Crystal record: Ta4Al2CN (P-31m)

Ta4Al2CN was built from Ta4Al2CN (P-3m1) by rearranging the C and N atoms into a pattern of space group P-31m.

How was it computed?
The geometry is from r2SCAN (VASP, 520 eV cutoff) under symmetry constraints. Values from PBEsol (VASP) and the machine-learned potential PET-OMat-S follow a separate relaxation.

Computing times, on virtual CPUs of a shared Intel Xeon server
Method | k-points | One run
r2SCAN (VASP) | 7×7×2 | 3.7 min on 8 CPUs
PBEsol (VASP) | 7×7×2 | 4.9 min on 2 CPUs
OFR2 (VASP) | 7×7×2 | 2.4 min on 6 CPUs
PET-OMat-S | n/a | under 1 s on 1 CPU
One run is the wall time to compute the 24-atom cell from scratch, at fixed geometry with those k-points, plus any analysis of its bands, orbitals and charges, which differs between methods.

The formation energy's elemental references include diamond-cubic C. The density of states is a broadened average over interpolated bands, and can be 20% or more from the value at the Fermi level itself.

Where are the atoms?
Trigonal, P-31m (No. 162), with a = 5.234 Å, c = 14.178 Å
C 2c (1/3, 2/3, 0), 1b (0, 0, 1/2)
N 1a (0, 0, 0), 2d (1/3, 2/3, 1/2)
Al 6k (0, 0.3338, 0.2491)
Ta 6k (0, 0.6666, 0.0914), 6k (0, 1/3, 0.5945)

What does the calculation predict?
Property | r2SCAN | PBEsol | PET-OMat-S
Formation energy (eV/atom) | −0.667 | −0.658 | −0.618
Volume per atom (Å³) | 14.01 | 13.93 | 14.34
Bulk modulus (GPa) | n/a | n/a | 184
Density of states within 0.4 eV of E_F (states/eV per atom) | 0.33 | 0.38 | n/a

It has no band gap in r2SCAN, and the states at the Fermi level are mainly Ta d.

What is known of its stability?
At 0 K, PET-OMat-S finds no imaginary vibration at the zone centre. In r2SCAN another ordering, of space group P-3m1, lies 6 meV/atom lower.